Relaxed structures: Mg4La2NiAu

Films of Mg4La2NiAu were cut with (010) or (110) faces. Each has the bulk's composition, and bare surfaces. Indices refer to the conventional cell of the ordered crystal (Amm2). The in-plane lattice was held at the bulk's, and all atoms relaxed.

The (010) surface of Mg4La2NiAu (Amm2), 11.0 Å film, relaxed in r2SCAN:
40
Lattice="8.1768 0 0 0 10.3113 0 0 0 21.7813" pbc="T T F"
Mg 2.294 1.047 6.427
Mg 5.883 1.047 6.427
La 4.088 4.009 6.525
La 0 4.847 6.51
Mg 1.584 8.105 6.497
Mg 6.593 8.105 6.497
Au 4.088 6.939 6.555
Ni 0 2.447 6.804
Au 4.088 1.8 8.615
Ni 0 7.374 8.592
La 4.088 9.147 8.586
La 0 10.274 8.611
Mg 2.409 6.145 8.675
Mg 5.768 6.145 8.675
Mg 1.587 2.973 8.782
Mg 6.59 2.973 8.782
Mg 2.44 0.95 10.891
Mg 5.737 0.95 10.891
Ni 0 2.317 10.891
La 4.088 3.966 10.891
La 0 5.166 10.891
Au 4.088 6.967 10.891
Mg 1.53 8.148 10.891
Mg 6.647 8.148 10.891
Mg 1.587 2.973 12.999
Mg 6.59 2.973 12.999
Mg 2.409 6.145 13.107
Mg 5.768 6.145 13.107
Au 4.088 1.8 13.166
Ni 0 7.374 13.189
La 4.088 9.147 13.196
La 0 10.274 13.17
Ni 0 2.447 14.977
Au 4.088 6.939 15.226
La 4.088 4.009 15.257
La 0 4.847 15.272
Mg 1.584 8.105 15.285
Mg 6.593 8.105 15.285
Mg 2.294 1.047 15.354
Mg 5.883 1.047 15.354

The (010) surface of Mg4La2NiAu (Amm2), 11.0 Å film, relaxed in PBEsol:
40
Lattice="8.154 0 0 0 10.2229 0 0 0 21.7813" pbc="T T F"
Mg 2.282 1.031 6.494
Mg 5.872 1.031 6.494
La 4.077 3.981 6.603
La 0 4.845 6.629
Au 4.077 6.888 6.606
Mg 1.575 8.059 6.569
Mg 6.579 8.059 6.569
Ni 0 2.398 6.904
Au 4.077 1.777 8.643
Ni 0 7.269 8.634
La 4.077 9.053 8.622
La 0 0.006 8.668
Mg 2.406 6.076 8.717
Mg 5.748 6.076 8.717
Mg 1.593 2.966 8.835
Mg 6.561 2.966 8.835
Mg 2.448 0.915 10.891
Mg 5.706 0.915 10.891
Ni 0 2.216 10.891
La 4.077 3.93 10.891
La 0 5.14 10.891
Au 4.077 6.915 10.891
Mg 1.523 8.092 10.891
Mg 6.631 8.092 10.891
Mg 1.593 2.966 12.946
Mg 6.561 2.966 12.946
La 0 0.006 13.113
Au 4.077 1.777 13.138
Mg 2.406 6.076 13.064
Mg 5.748 6.076 13.064
Ni 0 7.269 13.147
La 4.077 9.053 13.159
Ni 0 2.398 14.877
La 4.077 3.981 15.178
La 0 4.845 15.152
Au 4.077 6.888 15.175
Mg 1.575 8.059 15.212
Mg 6.579 8.059 15.212
Mg 2.282 1.031 15.287
Mg 5.872 1.031 15.287

The (110) surface of Mg4La2NiAu (Amm2), 9.7 Å film, relaxed in r2SCAN:
40
Lattice="9.324 0 0 0 10.3113 0 0 0 22.3153" pbc="T T F"
Mg 7.099 6.115 6.487
Mg 2.458 8.023 6.734
La 5.712 9.191 7.23
La 1.077 4.826 7.325
Au 5.816 1.836 7.407
Ni 1.19 2.504 7.855
Mg 4.269 6.107 8.042
Mg 9.019 8.068 8.02
Mg 8.329 1.047 8.164
Mg 3.62 2.984 8.537
La 6.989 3.981 9.123
La 2.098 0.071 9.242
Au 6.686 7.005 9.172
Ni 2.071 7.337 9.201
Mg 5.348 0.943 9.971
Mg 0.766 3.034 10.25
Mg 9.285 6.172 10.404
Mg 4.472 8.185 10.377
Au 7.806 1.774 11.158
Ni 3.144 2.074 11.158
La 3.144 5.231 11.158
La 7.806 9.118 11.158
Mg 6.326 6.172 11.911
Mg 1.815 8.185 11.938
Mg 5.521 3.034 12.065
Mg 0.939 0.943 12.344
La 4.189 0.071 13.074
Au 8.925 7.005 13.143
Ni 4.216 7.337 13.114
La 8.622 3.981 13.192
Mg 2.667 2.984 13.778
Mg 7.282 1.047 14.151
Mg 2.018 6.107 14.273
Mg 6.592 8.068 14.295
Ni 5.097 2.504 14.46
Au 0.471 1.836 14.909
La 5.21 4.826 14.99
La 0.575 9.191 15.086
Mg 3.829 8.023 15.581
Mg 8.512 6.115 15.829

The (110) surface of Mg4La2NiAu (Amm2), 9.7 Å film, relaxed in PBEsol:
40
Lattice="9.2614 0 0 0 10.2229 0 0 0 22.3153" pbc="T T F"
Mg 7.118 6.049 6.513
Mg 2.489 8.005 6.788
La 5.719 9.1 7.296
Au 5.813 1.814 7.425
La 1.119 4.871 7.47
Ni 1.204 2.489 7.926
Mg 4.288 6.026 8.067
Mg 9.001 8.044 8.074
Mg 8.308 1.01 8.211
Mg 3.638 2.97 8.575
La 6.998 3.924 9.119
Au 6.683 6.932 9.183
Ni 2.082 7.219 9.235
La 2.106 0.096 9.291
Mg 5.331 0.904 9.975
Mg 0.777 3.03 10.308
Mg 9.22 6.096 10.444
Mg 4.453 8.121 10.383
Au 7.753 1.749 11.158
Ni 3.122 2.026 11.158
La 3.122 5.204 11.158
La 7.753 9.026 11.158
Mg 6.286 6.096 11.871
Mg 1.792 8.121 11.932
Mg 5.467 3.03 12.007
Mg 0.914 0.904 12.34
La 4.139 0.096 13.024
Au 8.823 6.932 13.132
Ni 4.163 7.219 13.081
La 8.508 3.924 13.196
Mg 2.607 2.97 13.74
Mg 7.198 1.01 14.104
Mg 1.956 6.026 14.249
Mg 6.505 8.044 14.241
Ni 5.041 2.489 14.389
La 5.126 4.871 14.845
Au 0.432 1.814 14.89
La 0.526 9.1 15.02
Mg 3.756 8.005 15.527
Mg 8.389 6.049 15.802
